Trigonal CaLa2ZrO6 from first principles

CaLa2ZrO6 was built from SrLa2ZrO6 (R3) by replacing Sr by Ca.

We optimised the atoms and lattice with plane-wave PBEsol in our DFT code, keeping the symmetry. For comparison we relaxed it with the hybrid HSE06 (VASP), the machine-learned potential SevenNet-l3i5 and r2SCAN (our DFT code).

Computing times, on virtual CPUs of a shared AMD EPYC server
Method | k-points | One run
PBEsol (our DFT code) | 5×5×5 | 26 s on 1 CPU
r2SCAN (our DFT code) | 5×5×5 | 29 s on 1 CPU
mBEEF (VASP) | 5×5×5 | not given
DD-RSH-CAM (our DFT code) | 3×3×3 | 51 s on 1 CPU
HSE06 (VASP) | 3×3×3 | not given
SevenNet-l3i5 | n/a | under 1 s on 1 CPU
One run is the wall time to compute the 10-atom cell from scratch, at fixed geometry with those k-points, plus any analysis of its bands, orbitals and charges, which differs between methods. One run of DD-RSH-CAM (our DFT code) leaves out the run for its permittivity. Semilocal runs correct the energies, forces and stresses of HSE06 (VASP) for a coarse k-mesh, and a single run's time leaves them out.

The HSE06 k-mesh is coarse, which can put its gap about 0.05 eV off.

Property | PBEsol | HSE06 | SevenNet-l3i5 | r2SCAN
Band gap (eV) | 4.36 | 6.02 | n/a | 4.97
Formation energy (eV/atom) | −3.415 | −3.527 | −3.343 | −3.635
Volume per atom (Å³) | 14.72 | 15.03 | 15.45 | 14.99
Mean static permittivity | 20.8 | n/a | n/a | 21.0
Bulk modulus (GPa) | 112 | n/a | 102 | 113
Harmonic-mean electron mass (m_e) | 1.037 | 0.733 | n/a | n/a
Harmonic-mean hole mass (m_e) | 2.24 | n/a | n/a | n/a
Mean electronic permittivity | 4.57 | n/a | n/a | 4.20
Shear modulus (GPa) | 55 | n/a | 50 | 57

In PBEsol the gap is indirect; the valence edge is mainly O p.

At 0 K, PBEsol finds no imaginary vibration at the zone centre.

The crystal is trigonal (R3). Its primitive cell in fractional coordinates:
a, b, c = 5.962, 5.962, 5.962 Å; α, β, γ = 59.25°, 59.25°, 59.25°
O 0.2196 0.6179 0.8314
O 0.6179 0.8314 0.2196
O 0.8314 0.2196 0.6179
O 0.3668 0.1355 0.6828
O 0.1355 0.6828 0.3668
O 0.6828 0.3668 0.1355
Ca 0.9945 0.9945 0.9945
Zr 0.4909 0.4909 0.4909
La 0.7652 0.7652 0.7652
La 0.2662 0.2662 0.2662

Ca has 6 O at 2.28 to 2.37 Å; La has 6 O at 2.34 to 2.56 Å; Zr has 6 O at 2.07 to 2.15 Å.